Tetragonal Li2PbGeSe4 from first principles

This crystal was built from Cu2PbGeSe4 (I-4; itself made from CuInSe2 by substitution) by replacing Cu by Li.

How was it computed?
GPAW relaxed the cell in PBEsol, with GPAW's PBE PAW data sets, plane waves to 550 eV, Gaussian smearing of 0.02 eV. A copy was also relaxed with the machine-learned potential PET-MAD-S 1.6.

Computing times, on virtual CPUs of a shared server
Method | k-points | One run
PBEsol (GPAW) | 6×6×6 | 2.2 min on 2 CPUs
PET-MAD-S 1.6 | n/a | under 1 s on 1 CPU
One run is the wall time to compute the 8-atom cell from scratch, at fixed geometry with those k-points, plus any analysis of its bands, orbitals and charges, which differs between methods.

Spin-orbit coupling is left out of the properties listed below, though the crystal holds Pb. In PBEsol, the valence edge lies off the points of symmetry and was only roughly located, which at times puts the hole mass 10% or more off.

Where are the atoms?
{"space_group": "I-4 (No. 82)", "abc_angstrom": [6.027, 6.027, 12.042], "angles": [90, 90, 90], "sites": [["Li", "2a", 0, 0, 0], ["Li", "2c", 0, 0.5, 0.25], ["Ge", "2b", 0, 0, 0.5], ["Se", "8g", 0.2421, 0.2983, 0.1095], ["Pb", "2d", 0.5, 0, 0.25]]}

Li has 4 Se at 2.54 to 2.66 Å; Ge has 4 Se at 2.37 Å; Pb has 4 Se at 2.92 Å.

What does the calculation predict?
Band gap (eV): PBEsol gives 0.64
Formation energy (eV/atom): PBEsol gives −0.616, PET-MAD-S 1.6 gives −0.773
Volume per atom (Å³): PBEsol gives 27.34, PET-MAD-S 1.6 gives 27.90
Harmonic-mean electron mass (m_e): PBEsol gives 0.753
Harmonic-mean hole mass (m_e): PBEsol gives 0.80

In PBEsol the gap is indirect; the valence edge is mainly Se p; the conduction edge is mainly Se p and Ge s. Local-orbital RPBE in the program SIESTA disagrees on the volume per atom, giving 30.55 Å³.

What is known of its stability?
At 0 K, PET-MAD-S 1.6 finds it unstable against strain.